Relaxed structures: GaAlN2

In GaAlN2, every Al atom was replaced by Sc, Y or In. Each began in the structure of GaAlN2, and the atoms and the lattice relaxed within its symmetry.

GaScN2 (Pmc21), relaxed in PBE (VASP):
{"group": "Pmc2_1", "cell": {"a": 3.383, "b": 5.944, "c": 5.223}, "sites": [["Ga", "2b", 0.5, 0.1635, 0.5018], ["N", "2a", 0, 0.327, 0.6022], ["N", "2b", 0.5, 0.1476, 0.1249], ["Sc", "2a", 0, 0.3241, 0.0111]]}

GaYN2 (Pmc21), relaxed in PBE (VASP):
{"group": "Pmc2_1", "cell": {"a": 3.541, "b": 6.295, "c": 5.288}, "sites": [["Ga", "2b", 0.5, 0.1606, 0.5037], ["N", "2a", 0, 0.3214, 0.5796], ["N", "2b", 0.5, 0.1277, 0.1352], ["Y", "2a", 0, 0.3144, 0.0215]]}

GaScN2 (Pmc21), held on the lattice of GaAlN2, relaxed in PBE (VASP):
{"group": "Pmc2_1", "cell": {"a": 3.174, "b": 5.487, "c": 5.142}, "sites": [["Ga", "2b", 0.5, 0.1723, 0.4991], ["N", "2a", 0, 0.3314, 0.6047], ["N", "2b", 0.5, 0.1433, 0.1359], ["Sc", "2a", 0, 0.3181, 0.0003]]}
